Relaxed structures: PbCO3

In PbCO3, every Pb atom was replaced by Ca, Sr or Ba. Each began in the structure of PbCO3, and the atoms and the lattice relaxed within its symmetry.

PbCO3 (Pnma), relaxed in PBEsol (VASP):
{"group": "Pnma", "cell": {"a": 6.061, "b": 5.164, "c": 8.495}, "sites": [["C", "4c", 0.0879, 0.75, 0.2599], ["O", "4c", 0.0968, 0.75, 0.4125], ["O", "8d", 0.0904, 0.5326, 0.1833], ["Pb", "4c", 0.2458, 0.75, 0.9169]]}

CaCO3 (Pnma), relaxed in PBEsol (VASP):
{"group": "Pnma", "cell": {"a": 5.658, "b": 4.953, "c": 7.943}, "sites": [["C", "4c", 0.0866, 0.75, 0.2621], ["Ca", "4c", 0.2404, 0.75, 0.9151], ["O", "4c", 0.0971, 0.75, 0.4241], ["O", "8d", 0.0889, 0.5241, 0.1797]]}

SrCO3 (Pnma), relaxed in PBEsol (VASP):
{"group": "Pnma", "cell": {"a": 5.951, "b": 5.103, "c": 8.414}, "sites": [["C", "4c", 0.0868, 0.75, 0.2583], ["O", "4c", 0.0962, 0.75, 0.4119], ["O", "8d", 0.0878, 0.5302, 0.1808], ["Sr", "4c", 0.2436, 0.75, 0.9162]]}

BaCO3 (Pnma), relaxed in PBEsol (VASP):
{"group": "Pnma", "cell": {"a": 6.333, "b": 5.292, "c": 8.878}, "sites": [["Ba", "4c", 0.2459, 0.75, 0.9161], ["C", "4c", 0.0823, 0.75, 0.2558], ["O", "4c", 0.0895, 0.75, 0.4019], ["O", "8d", 0.0829, 0.5376, 0.1826]]}

CaCO3 (Pnma), held on the lattice of PbCO3, relaxed in PBEsol (VASP):
{"group": "Pnma", "cell": {"a": 6.062, "b": 5.165, "c": 8.494}, "sites": [["C", "4c", 0.0598, 0.75, 0.2534], ["Ca", "4c", 0.2371, 0.75, 0.9227], ["O", "4c", 0.0597, 0.75, 0.4058], ["O", "8d", 0.066, 0.5323, 0.1758]]}
